Relaxed structures: GeTe

In GeTe, every Te atom was replaced by S or Se. Each began in the structure of GeTe, and the atoms and the lattice relaxed within its symmetry.

GeTe (Fm-3m), unstable to distortion according to a learned potential, relaxed in PBEsol (SIESTA):
{"group": "Fm-3m", "cell": {"a": 5.972}, "sites": [["Ge", "4a", 0, 0, 0], ["Te", "4b", 0, 0, 0.5]]}

GeS (Fm-3m), unstable to distortion according to a learned potential, relaxed in PW91 (ABINIT):
{"group": "Fm-3m", "cell": {"a": 5.437}, "sites": [["Ge", "4a", 0, 0, 0], ["S", "4b", 0, 0, 0.5]]}

GeS (Fm-3m), unstable to distortion according to a learned potential, relaxed in PBEsol (SIESTA):
{"group": "Fm-3m", "cell": {"a": 5.383}, "sites": [["Ge", "4a", 0, 0, 0], ["S", "4b", 0, 0, 0.5]]}

GeSe (Fm-3m), unstable to distortion according to a learned potential, relaxed in PW91 (ABINIT):
{"group": "Fm-3m", "cell": {"a": 5.664}, "sites": [["Ge", "4a", 0, 0, 0], ["Se", "4b", 0, 0, 0.5]]}

GeSe (Fm-3m), unstable to distortion according to a learned potential, relaxed in PBEsol (SIESTA):
{"group": "Fm-3m", "cell": {"a": 5.64}, "sites": [["Ge", "4a", 0, 0, 0], ["Se", "4b", 0, 0, 0.5]]}
